Relaxed structures: Mg3Sn

The outermost plane of Mg on both faces of a (0001) film of Mg3Sn was replaced by Zn, Cd or In. The film has 20 atoms in its cell. They relaxed, at the in-plane lattice that an earlier step gave it.

A (0001) film of Mg3Sn, about 13 Å thick, relaxed in PBEsol (VASP):
20
Lattice="6.2659 0 0 -3.133 5.4265 0 0 0 23.3948" pbc="T T F"
Mg 1.583 0.914 6.529
Mg 4.683 0.914 6.529
Mg 3.133 3.599 6.529
Sn 0 3.618 6.634
Mg 0 1.796 9.141
Mg -1.578 4.528 9.141
Mg 1.578 4.528 9.141
Sn 3.133 1.809 9.217
Mg 1.551 0.896 11.697
Mg 4.715 0.896 11.697
Sn 0 3.618 11.697
Mg 3.133 3.635 11.697
Sn 3.133 1.809 14.178
Mg 0 1.796 14.254
Mg -1.578 4.528 14.254
Mg 1.578 4.528 14.254
Sn 0 3.618 16.761
Mg 1.583 0.914 16.866
Mg 4.683 0.914 16.866
Mg 3.133 3.599 16.866

A (0001) film of Mg3Sn, about 13 Å thick, with Zn for the outermost Mg, relaxed in PBEsol (VASP):
20
Lattice="6.2659 0 0 -3.133 5.4265 0 0 0 23.3388" pbc="T T F"
Sn 0 3.618 6.511
Zn 1.779 1.027 6.781
Zn 4.487 1.027 6.781
Zn 3.133 3.372 6.781
Mg 0 1.797 8.99
Mg -1.577 4.528 8.99
Mg 1.577 4.528 8.99
Sn 3.133 1.809 9.35
Mg 1.531 0.884 11.669
Mg 4.735 0.884 11.669
Sn 0 3.618 11.669
Mg 3.133 3.659 11.669
Sn 3.133 1.809 13.989
Mg 0 1.797 14.349
Mg -1.577 4.528 14.349
Mg 1.577 4.528 14.349
Zn 1.779 1.027 16.558
Zn 4.487 1.027 16.558
Zn 3.133 3.372 16.558
Sn 0 3.618 16.828

A (0001) film of Mg3Sn, about 13 Å thick, with Cd for the outermost Mg, relaxed in PBEsol (VASP):
20
Lattice="6.2659 0 0 -3.133 5.4265 0 0 0 23.3388" pbc="T T F"
Cd 1.584 0.915 6.483
Cd 4.682 0.915 6.483
Sn 0 3.618 6.537
Cd 3.133 3.597 6.483
Mg 0 1.799 9.066
Mg -1.575 4.527 9.066
Mg 1.575 4.527 9.066
Sn 3.133 1.809 9.266
Mg 1.546 0.892 11.669
Mg 4.72 0.892 11.669
Sn 0 3.618 11.669
Mg 3.133 3.642 11.669
Sn 3.133 1.809 14.073
Mg 0 1.799 14.273
Mg -1.575 4.527 14.273
Mg 1.575 4.527 14.273
Sn 0 3.618 16.802
Cd 1.584 0.915 16.856
Cd 4.682 0.915 16.856
Cd 3.133 3.597 16.856

A (0001) film of Mg3Sn, about 13 Å thick, with In for the outermost Mg, relaxed in PBEsol (VASP):
20
Lattice="6.2659 0 0 -3.133 5.4265 0 0 0 23.3388" pbc="T T F"
In 1.555 0.898 6.255
In 4.71 0.898 6.255
In 3.133 3.63 6.255
Sn 0 3.618 6.628
Mg 0 1.794 9.049
Mg -1.58 4.53 9.049
Mg 1.58 4.53 9.049
Sn 3.133 1.809 9.199
Mg 1.551 0.895 11.669
Mg 4.715 0.895 11.669
Sn 0 3.618 11.669
Mg 3.133 3.636 11.669
Sn 3.133 1.809 14.139
Mg 0 1.794 14.29
Mg -1.58 4.53 14.29
Mg 1.58 4.53 14.29
Sn 0 3.618 16.711
In 1.555 0.898 17.084
In 4.71 0.898 17.084
In 3.133 3.63 17.084
